Relaxed structures: Ta2Re4W

In Ta2Re4W, every W atom was replaced by Nb or Mo. Each began in the structure of Ta2Re4W, and the atoms and the lattice relaxed within its symmetry.

Ta2Re4W (C2/m), relaxed in optB86b-vdW (VASP):
{"group": "C2/m", "cell": {"a": 9.524, "b": 4.435, "c": 5.255, "beta": 96.03}, "sites": [["Re", "4i", 0.0744, 0.5, 0.7814], ["Re", "4i", 0.2161, 0.5, 0.3537], ["Ta", "4i", 0.143, 0, 0.0759], ["W", "2c", 0, 0, 0.5]]}

Ta2Re4W (C2/m), relaxed in r2SCAN+SOC (our DFT code):
{"group": "C2/m", "cell": {"a": 9.513, "b": 4.438, "c": 5.252, "beta": 96.0}, "sites": [["Re", "4i", 0.0732, 0.5, 0.7812], ["Re", "4i", 0.216, 0.5, 0.3549], ["Ta", "4i", 0.1439, 0, 0.0755], ["W", "2c", 0, 0, 0.5]]}

Ta2Re4W (C2/m), relaxed in r2SCAN-L (VASP):
{"group": "C2/m", "cell": {"a": 9.554, "b": 4.447, "c": 5.268, "beta": 96.04}, "sites": [["Re", "4i", 0.0735, 0.5, 0.7813], ["Re", "4i", 0.2162, 0.5, 0.354], ["Ta", "4i", 0.1439, 0, 0.0758], ["W", "2c", 0, 0, 0.5]]}

Ta2Re4W (C2/m), relaxed in HSE12s (our DFT code):
{"group": "C2/m", "cell": {"a": 9.482, "b": 4.422, "c": 5.227, "beta": 96.1}, "sites": [["Re", "4i", 0.0726, 0.5, 0.7802], ["Re", "4i", 0.2159, 0.5, 0.3559], ["Ta", "4i", 0.1447, 0, 0.0754], ["W", "2c", 0, 0, 0.5]]}

Ta2Re4W (C2/m), relaxed in vdW-DF2 (SIESTA):
{"group": "C2/m", "cell": {"a": 9.743, "b": 4.533, "c": 5.373, "beta": 96.09}, "sites": [["Re", "4i", 0.0741, 0.5, 0.7821], ["Re", "4i", 0.2164, 0.5, 0.3522], ["Ta", "4i", 0.1436, 0, 0.0765], ["W", "2c", 0, 0, 0.5]]}

Ta2NbRe4 (C2/m), relaxed in PBEsol (our DFT code):
{"group": "C2/m", "cell": {"a": 9.504, "b": 4.441, "c": 5.25, "beta": 96.2}, "sites": [["Nb", "2c", 0, 0, 0.5], ["Re", "4i", 0.072, 0.5, 0.7846], ["Re", "4i", 0.2148, 0.5, 0.3577], ["Ta", "4i", 0.1449, 0, 0.0714]]}

Ta2NbRe4 (C2/m), relaxed in optB86b-vdW (VASP):
{"group": "C2/m", "cell": {"a": 9.566, "b": 4.467, "c": 5.283, "beta": 96.2}, "sites": [["Nb", "2c", 0, 0, 0.5], ["Re", "4i", 0.0722, 0.5, 0.7853], ["Re", "4i", 0.2147, 0.5, 0.3573], ["Ta", "4i", 0.1451, 0, 0.0713]]}

Ta2NbRe4 (C2/m), relaxed in r2SCAN-L (VASP):
{"group": "C2/m", "cell": {"a": 9.594, "b": 4.47, "c": 5.296, "beta": 96.26}, "sites": [["Nb", "2c", 0, 0, 0.5], ["Re", "4i", 0.0713, 0.5, 0.7845], ["Re", "4i", 0.215, 0.5, 0.3574], ["Ta", "4i", 0.1456, 0, 0.0712]]}

Ta2NbRe4 (C2/m), relaxed in HSE06 (our DFT code):
{"group": "C2/m", "cell": {"a": 9.543, "b": 4.449, "c": 5.262, "beta": 96.19}, "sites": [["Nb", "2c", 0, 0, 0.5], ["Re", "4i", 0.0707, 0.5, 0.7839], ["Re", "4i", 0.2147, 0.5, 0.3577], ["Ta", "4i", 0.146, 0, 0.0708]]}

Ta2NbRe4 (C2/m), relaxed in HSE12s (our DFT code):
{"group": "C2/m", "cell": {"a": 9.531, "b": 4.444, "c": 5.254, "beta": 96.18}, "sites": [["Nb", "2c", 0, 0, 0.5], ["Re", "4i", 0.0703, 0.5, 0.7838], ["Re", "4i", 0.2147, 0.5, 0.3582], ["Ta", "4i", 0.1464, 0, 0.0704]]}

Ta2NbRe4 (C2/m), relaxed in vdW-DF2 (SIESTA):
{"group": "C2/m", "cell": {"a": 9.779, "b": 4.556, "c": 5.402, "beta": 96.25}, "sites": [["Nb", "2c", 0, 0, 0.5], ["Re", "4i", 0.0719, 0.5, 0.7854], ["Re", "4i", 0.2152, 0.5, 0.3563], ["Ta", "4i", 0.1454, 0, 0.0713]]}

Ta2Re4Mo (C2/m), relaxed in PBEsol (our DFT code):
{"group": "C2/m", "cell": {"a": 9.459, "b": 4.412, "c": 5.213, "beta": 95.67}, "sites": [["Mo", "2c", 0, 0, 0.5], ["Re", "4i", 0.0754, 0.5, 0.7834], ["Re", "4i", 0.2138, 0.5, 0.3553], ["Ta", "4i", 0.1425, 0, 0.0757]]}

Ta2Re4Mo (C2/m), relaxed in optB86b-vdW (VASP):
{"group": "C2/m", "cell": {"a": 9.515, "b": 4.435, "c": 5.243, "beta": 95.69}, "sites": [["Mo", "2c", 0, 0, 0.5], ["Re", "4i", 0.0754, 0.5, 0.7832], ["Re", "4i", 0.2141, 0.5, 0.3548], ["Ta", "4i", 0.1426, 0, 0.076]]}

Ta2Re4Mo (C2/m), relaxed in r2SCAN+SOC (our DFT code):
{"group": "C2/m", "cell": {"a": 9.504, "b": 4.438, "c": 5.238, "beta": 95.63}, "sites": [["Mo", "2c", 0, 0, 0.5], ["Re", "4i", 0.0741, 0.5, 0.783], ["Re", "4i", 0.2143, 0.5, 0.356], ["Ta", "4i", 0.1436, 0, 0.0759]]}

Ta2Re4Mo (C2/m), relaxed in r2SCAN-L (VASP):
{"group": "C2/m", "cell": {"a": 9.543, "b": 4.446, "c": 5.255, "beta": 95.7}, "sites": [["Mo", "2c", 0, 0, 0.5], ["Re", "4i", 0.0744, 0.5, 0.7829], ["Re", "4i", 0.2144, 0.5, 0.3552], ["Ta", "4i", 0.1435, 0, 0.076]]}

Ta2Re4Mo (C2/m), relaxed in HSE06 (our DFT code):
{"group": "C2/m", "cell": {"a": 9.478, "b": 4.429, "c": 5.22, "beta": 95.86}, "sites": [["Mo", "2c", 0, 0, 0.5], ["Re", "4i", 0.0734, 0.5, 0.7813], ["Re", "4i", 0.2149, 0.5, 0.3557], ["Ta", "4i", 0.1441, 0, 0.0765]]}

Ta2Re4Mo (C2/m), relaxed in HSE12s (our DFT code):
{"group": "C2/m", "cell": {"a": 9.465, "b": 4.424, "c": 5.211, "beta": 95.85}, "sites": [["Mo", "2c", 0, 0, 0.5], ["Re", "4i", 0.0728, 0.5, 0.7812], ["Re", "4i", 0.2151, 0.5, 0.3565], ["Ta", "4i", 0.1444, 0, 0.0764]]}

Ta2Re4Mo (C2/m), relaxed in vdW-DF2 (SIESTA):
{"group": "C2/m", "cell": {"a": 9.733, "b": 4.532, "c": 5.361, "beta": 95.69}, "sites": [["Mo", "2c", 0, 0, 0.5], ["Re", "4i", 0.0754, 0.5, 0.7842], ["Re", "4i", 0.2141, 0.5, 0.3536], ["Ta", "4i", 0.1431, 0, 0.0764]]}
